Computed properties of BaLaGa2Ge2 (P-3m1)

BaLaGa2Ge2 was modelled from BaLaAl2Ge2 (P-3m1) by replacing Al by Ga.

How was it computed?
The geometry is from r2SCAN (our DFT code, 500 eV cutoff) under symmetry constraints. Values from PBEsol (our DFT code) follow a separate relaxation.

Computing times, on virtual CPUs of a shared Intel Xeon server
Method | k-points | One run
r2SCAN (our DFT code) | 9×9×4 | 1.7 min on 1 CPU
PBEsol (our DFT code) | 9×9×4 | 74 s on 1 CPU
SCAN+rVV10 (VASP) | 9×9×4 | not given
r2SCAN+D3(BJ) (VASP) | 9×9×4 | not given
HSE06 (our DFT code) | 7×7×3 | 2.4 min on 2 CPUs
One run is the wall time to compute the 6-atom cell from scratch, at fixed geometry with those k-points, plus any analysis of its bands, orbitals and charges, which differs between methods.

The plasma energy is the unscreened one, from the bands' slopes on the Fermi surface, which was sampled on a fine grid of its own, and not on the k-mesh. It is not the plasmon's energy, which is shifted by transitions between bands. Among metals that have been measured, Drude fits to optical data mostly come within 10% of such values for simple and noble metals. They are up to about 40% lower for transition metals and their compounds, and lower still for strongly correlated ones. The mean over directions is a root mean square. The resistivity is only the part that phonons cause in a perfect, ordered crystal, by the Boltzmann equation with harmonic phonons and no thermal expansion. In tests, half of 74 compounds measured 1.1 to 2 times r2SCAN's value, or 1.2 to 2.1 times PBEsol's, in part from their defects. A quarter measured more, carbides often several times as much, and a few about a third less than was computed. With a mean free path under about 3 nm a real metal's resistivity begins to saturate. That is left out, and may be why PBEsol puts titanium's and vanadium's about 25% high. Vanadium's is 60% high in r2SCAN, which makes its coupling too strong. The mean over directions is the inverse of the mean conductivity, and is near a polycrystal's value.

Where are the atoms?
The crystal is trigonal (P-3m1). Its primitive cell in POSCAR format:
BaLaGa2Ge2
1.0
4.255 0 0
-2.1275 3.6849 0
0 0 9.8194
Ga Ge Ba La
2 2 1 1
Direct
0.3333 0.6667 0.2975
0.6667 0.3333 0.7025
0.3333 0.6667 0.7615
0.6667 0.3333 0.2385
0 0 0
0 0 0.5

What does the calculation predict?
Method | Formation energy (eV/atom) | Volume per atom (Å³) | Resistivity from phonons at 300 K (mean over directions), in μΩ cm | Drude plasma energy (mean over directions), in eV
r2SCAN | −0.744 | 25.66 | 94.4 | 3.20
PBEsol | −0.683 | 24.78 | 74.4 | 3.31

It has no band gap in r2SCAN. It has none in HSE06 either.

What is known of its stability?
At 0 K, r2SCAN finds no imaginary vibration in a supercell of 192 atoms.